Relaxed structures: ZrTi2Cr2N5

In ZrTi2Cr2N5, one Cr atom in 8 (site 1 of 2) was replaced by Ni or Sn. All runs used one cell of 40 atoms, in which the atoms and the lattice relaxed.

ZrTi2Cr2N5 (R3m), spin-polarized, relaxed in PBEsol:
{"group": "R3m", "cell": {"a": 3.019, "c": 35.971}, "sites": [["Cr", "3a", 0, 0, 0.0012], ["Cr", "3a", 0, 0, 0.6022], ["N", "3a", 0, 0, 0.0969], ["N", "3a", 0, 0, 0.3023], ["N", "3a", 0, 0, 0.4967], ["N", "3a", 0, 0, 0.6973], ["N", "3a", 0, 0, 0.9076], ["Ti", "3a", 0, 0, 0.3965], ["Ti", "3a", 0, 0, 0.7972], ["Zr", "3a", 0, 0, 0.2022]]}

Ni substituting for Cr (site 1 of 2) in ZrTi2Cr2N5 (R3m), 1 in 8, spin-polarized, relaxed in PBEsol:
{"group": "R3m", "cell": {"a": 6.043, "c": 35.999}, "sites": [["Cr", "3a", 0, 0, 0.3982], ["Cr", "9b", 0.0009, 0.5004, 0.9983], ["Cr", "9b", 0.1675, 0.3349, 0.7301], ["N", "3a", 0, 0, 0.0922], ["N", "3a", 0, 0, 0.3027], ["N", "3a", 0, 0, 0.5032], ["N", "3a", 0, 0, 0.6974], ["N", "3a", 0, 0, 0.9031], ["N", "9b", 0.0009, 0.5005, 0.903], ["N", "9b", 0.0036, 0.5018, 0.3018], ["N", "9b", 0.167, 0.334, 0.8366], ["N", "9b", 0.1685, 0.3369, 0.4265], ["N", "9b", 0.1735, 0.347, 0.0321], ["Ni", "3a", 0, 0, 0.0019], ["Ti", "3a", 0, 0, 0.2027], ["Ti", "3a", 0, 0, 0.6023], ["Ti", "9b", 0.0005, 0.5002, 0.2027], ["Ti", "9b", 0.0015, 0.5007, 0.6037], ["Zr", "3a", 0, 0, 0.7982], ["Zr", "9b", 0.1668, 0.3336, 0.131]]}

Sn substituting for Cr (site 1 of 2) in ZrTi2Cr2N5 (R3m), 1 in 8, spin-polarized, relaxed in PBEsol:
{"group": "R3m", "cell": {"a": 6.075, "c": 36.382}, "sites": [["Cr", "3a", 0, 0, 0.5991], ["Cr", "9b", 0, 0.5, 0.0008], ["Cr", "9b", 0.1706, 0.3412, 0.9322], ["N", "3a", 0, 0, 0.0978], ["N", "3a", 0, 0, 0.3026], ["N", "3a", 0, 0, 0.4974], ["N", "3a", 0, 0, 0.6985], ["N", "3a", 0, 0, 0.9077], ["N", "9b", 0, 0.5, 0.4972], ["N", "9b", 0.0005, 0.5002, 0.9066], ["N", "9b", 0.0011, 0.5006, 0.0981], ["N", "9b", 0.015, 0.5075, 0.3011], ["N", "9b", 0.1692, 0.3384, 0.0324], ["Sn", "3a", 0, 0, 0.9975], ["Ti", "3a", 0, 0, 0.3991], ["Ti", "3a", 0, 0, 0.7972], ["Ti", "9b", 0.0088, 0.5044, 0.3996], ["Ti", "9b", 0.1672, 0.3344, 0.1304], ["Zr", "3a", 0, 0, 0.2017], ["Zr", "9b", 0.1668, 0.3337, 0.5355]]}
